Relaxed structures: In2Te3

A uniaxial stress strained In2Te3 along [11-20]. Positive strain is tensile. The atoms and the rest of the lattice relaxed, so that the only stress is the imposed one.

In2Te3 (R-3m), relaxed in r2SCAN+D3(BJ) (our DFT code):
{"group": "R-3m", "cell": {"a": 4.266, "c": 29.415}, "sites": [["In", "6c", 0, 0, 0.3998], ["Te", "3a", 0, 0, 0], ["Te", "6c", 0, 0, 0.2163]]}

In2Te3 (R-3m), +3% uniaxial strain along [11-20], relaxed in r2SCAN+D3(BJ) (our DFT code):
{"group": "C2/m", "cell": {"a": 7.322, "b": 4.394, "c": 9.975, "beta": 103.85}, "sites": [["In", "4i", 0.1042, 0.5, 0.7992], ["Te", "2a", 0, 0, 0], ["Te", "4i", 0.2178, 0, 0.6478]]}

In2Te3 (R-3m), +3% uniaxial strain along [11-20], relaxed in rVV10 (our DFT code):
{"group": "C2/m", "cell": {"a": 7.534, "b": 4.521, "c": 9.842, "beta": 104.23}, "sites": [["In", "4i", 0.102, 0.5, 0.7953], ["Te", "2a", 0, 0, 0], ["Te", "4i", 0.214, 0, 0.6367]]}

In2Te3 (R-3m), +3% uniaxial strain along [11-20], relaxed in HSE06+D3(BJ) (our DFT code):
{"group": "C2/m", "cell": {"a": 7.23, "b": 4.337, "c": 9.595, "beta": 103.89}, "sites": [["In", "4i", 0.1022, 0.5, 0.7957], ["Te", "2a", 0, 0, 0], ["Te", "4i", 0.2147, 0, 0.6391]]}

In2Te3 (R-3m), +4.5% uniaxial strain along [11-20], relaxed in r2SCAN+D3(BJ) (our DFT code):
{"group": "C2/m", "cell": {"a": 7.286, "b": 4.458, "c": 9.908, "beta": 103.71}, "sites": [["In", "4i", 0.106, 0.5, 0.7985], ["Te", "2a", 0, 0, 0], ["Te", "4i", 0.2184, 0, 0.6473]]}

In2Te3 (R-3m), +4.5% uniaxial strain along [11-20], relaxed in rVV10 (our DFT code):
{"group": "C2/m", "cell": {"a": 7.499, "b": 4.587, "c": 9.773, "beta": 103.98}, "sites": [["In", "4i", 0.1035, 0.5, 0.7948], ["Te", "2a", 0, 0, 0], ["Te", "4i", 0.2146, 0, 0.6362]]}

In2Te3 (R-3m), +4.5% uniaxial strain along [11-20], relaxed in HSE06+D3(BJ) (our DFT code):
{"group": "C2/m", "cell": {"a": 7.193, "b": 4.4, "c": 9.523, "beta": 103.6}, "sites": [["In", "4i", 0.1039, 0.5, 0.7952], ["Te", "2a", 0, 0, 0], ["Te", "4i", 0.2155, 0, 0.6386]]}

In2Te3 (R-3m), +4.5% uniaxial strain along [11-20], relaxed in optB88-vdW (CP2K):
{"group": "C2/m", "cell": {"a": 7.478, "b": 4.571, "c": 9.915, "beta": 103.71}, "sites": [["In", "4i", 0.1045, 0.5, 0.797], ["Te", "2a", 0, 0, 0], ["Te", "4i", 0.2169, 0, 0.6413]]}

In2Te3 (R-3m), +4.5% uniaxial strain along [11-20], other dimensions held, relaxed in r2SCAN+D3(BJ) (our DFT code):
{"group": "C2/m", "cell": {"a": 7.389, "b": 4.458, "c": 10.108, "beta": 104.1}, "sites": [["In", "4i", 0.1057, 0.5, 0.8002], ["Te", "2a", 0, 0, 0], ["Te", "4i", 0.2194, 0, 0.6527]]}

In2Te3 (R-3m), +4.5% uniaxial strain along [11-20], other dimensions held, relaxed in rVV10 (our DFT code):
{"group": "C2/m", "cell": {"a": 7.602, "b": 4.587, "c": 9.98, "beta": 104.71}, "sites": [["In", "4i", 0.1024, 0.5, 0.7954], ["Te", "2a", 0, 0, 0], ["Te", "4i", 0.2138, 0, 0.6399]]}

In2Te3 (R-3m), +4.5% uniaxial strain along [11-20], other dimensions held, relaxed in HSE06+D3(BJ) (our DFT code):
{"group": "C2/m", "cell": {"a": 7.292, "b": 4.4, "c": 9.736, "beta": 104.46}, "sites": [["In", "4i", 0.1034, 0.5, 0.7961], ["Te", "2a", 0, 0, 0], ["Te", "4i", 0.2149, 0, 0.6431]]}
